Monoclinic Cd5SSe4 from first principles

This crystal was derived from Ge5STe4 (C2/m; itself made from GeTe by substitution) by replacing Ge by Cd, then replacing Te by Se.

How was it computed?
r2SCAN: meta-GGA DFT (VASP), gave the structure
HSE06: hybrid DFT (VASP), at the r2SCAN geometry
PBEsol: plane-wave DFT (VASP), relaxed for itself
PET-MAD-S 1.6: machine-learned potential, relaxed for itself

Computing times, on virtual CPUs of a shared Intel Xeon server
Method | k-points | One run
r2SCAN (VASP) | 9×9×9 | not given
r2SCAN (GPAW) | 9×9×9 | 37 min on 8 CPUs
PBEsol (VASP) | 9×9×9 | not given
rMS-RPBEl (VASP) | 9×9×9 | not given
HSE06 (VASP) | 5×5×5 | not given
PET-MAD-S 1.6 | n/a | under 1 s on 1 CPU
One run is the wall time to compute the 10-atom cell from scratch, at fixed geometry with those k-points, plus any analysis of its bands, orbitals and charges, which differs between methods.

The formation energy's elemental references include the S8 molecule.

Where are the atoms?
data_Cd5SSe4
_symmetry_space_group_name_H-M 'C2/m'
_symmetry_Int_Tables_number 12
_cell_length_a 13.247
_cell_length_b 3.992
_cell_length_c 9.785
_cell_angle_alpha 90
_cell_angle_beta 119.52
_cell_angle_gamma 90
loop_
_atom_site_label
_atom_site_fract_x
_atom_site_fract_y
_atom_site_fract_z
S1 0 0 0.5
Cd1 0 0 0
Cd2 0.1969 0 0.7924
Cd3 0.5954 0 0.4044
Se1 0.4015 0 0.1041
Se2 0.2016 0 0.3023

What does the calculation predict?
Property | r2SCAN | HSE06 | PBEsol | PET-MAD-S 1.6
Band gap (eV) | 0.04 | 0.42 | 0.00 | n/a
Formation energy (eV/atom) | −0.656 | n/a | −0.477 | −0.676
Volume per atom (Å³) | 22.51 | n/a | 21.86 | 22.38
Bulk modulus (GPa) | n/a | n/a | n/a | 66

The r2SCAN gap is so narrow that the bands may be crossed or inverted.

What is known of its stability?
At 0 K, PET-MAD-S 1.6 finds no imaginary vibration in a supercell of 40 atoms.